Relaxed structures: Cu2InAlO4

In Cu2InAlO4, every Al atom was replaced by Sc or Ga. Each began in the structure of Cu2InAlO4, and the atoms and the lattice relaxed within its symmetry.

Cu2InScO4 (C2/m), relaxed in PBEsol (Quantum ESPRESSO):
{"group": "C2/m", "cell": {"a": 11.572, "b": 3.247, "c": 5.654, "beta": 99.57}, "sites": [["Cu", "4i", 0.2488, 0.5, 0.7326], ["In", "2b", 0, 0.5, 0], ["O", "4i", 0.0898, 0.5, 0.6879], ["O", "4i", 0.0915, 0, 0.2043], ["Sc", "2c", 0, 0, 0.5]]}

Cu2InGaO4 (C2/m), relaxed in PBEsol (Quantum ESPRESSO):
{"group": "C2/m", "cell": {"a": 11.598, "b": 3.122, "c": 5.459, "beta": 98.57}, "sites": [["Cu", "4i", 0.2488, 0.5, 0.7171], ["Ga", "2c", 0, 0, 0.5], ["In", "2b", 0, 0.5, 0], ["O", "4i", 0.0892, 0.5, 0.677], ["O", "4i", 0.0911, 0, 0.2197]]}

Cu2InScO4 (C2/m), held on the lattice of Cu2InAlO4, relaxed in PBEsol (Quantum ESPRESSO):
{"group": "C2/m", "cell": {"a": 11.503, "b": 3.047, "c": 5.409, "beta": 98.25}, "sites": [["Cu", "4i", 0.2486, 0.5, 0.7325], ["In", "2b", 0, 0.5, 0], ["O", "4i", 0.0924, 0.5, 0.6874], ["O", "4i", 0.095, 0, 0.2042], ["Sc", "2c", 0, 0, 0.5]]}
